Relaxed structures: Mg2HgO3

In Mg2HgO3, every Mg atom was replaced by Cu, Zn or Cd. Each began in the structure of Mg2HgO3, and the atoms and the lattice relaxed within its symmetry.

Mg2HgO3 (C2/m), relaxed in r2SCAN (VASP):
{"group": "C2/m", "cell": {"a": 16.377, "b": 3.106, "c": 5.635, "beta": 109.57}, "sites": [["Hg", "4i", 0.093, 0, 0.4201], ["Mg", "4i", 0.0847, 0.5, 0.92], ["Mg", "4i", 0.249, 0.5, 0.7668], ["O", "2a", 0, 0, 0], ["O", "2d", 0, 0.5, 0.5], ["O", "4i", 0.1684, 0, 0.8599], ["O", "4i", 0.182, 0.5, 0.3024]]}

Mg2HgO3 (C2/m), relaxed in PBEsol (VASP):
{"group": "C2/m", "cell": {"a": 16.452, "b": 3.122, "c": 5.57, "beta": 109.72}, "sites": [["Hg", "4i", 0.0923, 0, 0.9204], ["Mg", "4i", 0.085, 0.5, 0.4203], ["Mg", "4i", 0.2477, 0.5, 0.2588], ["O", "2b", 0, 0.5, 0], ["O", "2c", 0, 0, 0.5], ["O", "4i", 0.1685, 0, 0.3615], ["O", "4i", 0.1825, 0.5, 0.8108]]}

Cu2HgO3 (C2/m), unstable to distortion according to a learned potential, relaxed in PBEsol (VASP):
{"group": "C2/m", "cell": {"a": 16.935, "b": 2.86, "c": 5.759, "beta": 92.42}, "sites": [["Cu", "4i", 0.0645, 0, 0.1586], ["Cu", "4i", 0.2205, 0, 0.2213], ["Hg", "4i", 0.0985, 0.5, 0.6639], ["O", "2b", 0, 0.5, 0], ["O", "2c", 0, 0, 0.5], ["O", "4i", 0.1422, 0.5, 0.2542], ["O", "4i", 0.2054, 0, 0.7919]]}

Zn2HgO3 (C2/m), unstable to distortion according to a learned potential, relaxed in PBEsol (VASP):
{"group": "C2/m", "cell": {"a": 16.042, "b": 3.057, "c": 5.97, "beta": 109.14}, "sites": [["Hg", "4i", 0.0961, 0, 0.9209], ["O", "2b", 0, 0.5, 0], ["O", "2c", 0, 0, 0.5], ["O", "4i", 0.1655, 0, 0.3442], ["O", "4i", 0.1765, 0.5, 0.7645], ["Zn", "4i", 0.0802, 0.5, 0.4171], ["Zn", "4i", 0.2489, 0, 0.7052]]}

Cd2HgO3 (C2/m), unstable to distortion according to a learned potential, relaxed in r2SCAN (VASP):
{"group": "C2/m", "cell": {"a": 17.524, "b": 3.378, "c": 5.85, "beta": 109.17}, "sites": [["Cd", "4i", 0.0834, 0, 0.7494], ["Cd", "4i", 0.2476, 0, 0.2462], ["Hg", "4i", 0.0854, 0.5, 0.2536], ["O", "2a", 0, 0, 0], ["O", "2d", 0, 0.5, 0.5], ["O", "4i", 0.167, 0.5, 0.9919], ["O", "4i", 0.1719, 0, 0.5169]]}

Cd2HgO3 (C2/m), unstable to distortion according to a learned potential, relaxed in PBEsol (VASP):
{"group": "C2/m", "cell": {"a": 17.446, "b": 3.363, "c": 5.824, "beta": 109.14}, "sites": [["Cd", "4i", 0.0833, 0, 0.7493], ["Cd", "4i", 0.2476, 0, 0.2461], ["Hg", "4i", 0.0854, 0.5, 0.2537], ["O", "2a", 0, 0, 0], ["O", "2d", 0, 0.5, 0.5], ["O", "4i", 0.1669, 0.5, 0.9923], ["O", "4i", 0.1718, 0, 0.5165]]}

Cd2HgO3 (C2/m), held on the lattice of Mg2HgO3, relaxed in r2SCAN (VASP):
{"group": "C2/m", "cell": {"a": 16.377, "b": 3.106, "c": 5.635, "beta": 109.58}, "sites": [["Cd", "4i", 0.0823, 0.5, 0.4176], ["Cd", "4i", 0.2452, 0.5, 0.2482], ["Hg", "4i", 0.0868, 0, 0.9187], ["O", "2b", 0, 0.5, 0], ["O", "2c", 0, 0, 0.5], ["O", "4i", 0.167, 0, 0.3501], ["O", "4i", 0.1725, 0.5, 0.8262]]}

Cd2HgO3 (C2/m), held on the lattice of Mg2HgO3, relaxed in PBEsol (VASP):
{"group": "C2/m", "cell": {"a": 16.458, "b": 3.122, "c": 5.567, "beta": 109.75}, "sites": [["Cd", "4i", 0.0822, 0.5, 0.4173], ["Cd", "4i", 0.245, 0.5, 0.2479], ["Hg", "4i", 0.0869, 0, 0.9186], ["O", "2b", 0, 0.5, 0], ["O", "2c", 0, 0, 0.5], ["O", "4i", 0.1667, 0, 0.3491], ["O", "4i", 0.1726, 0.5, 0.825]]}
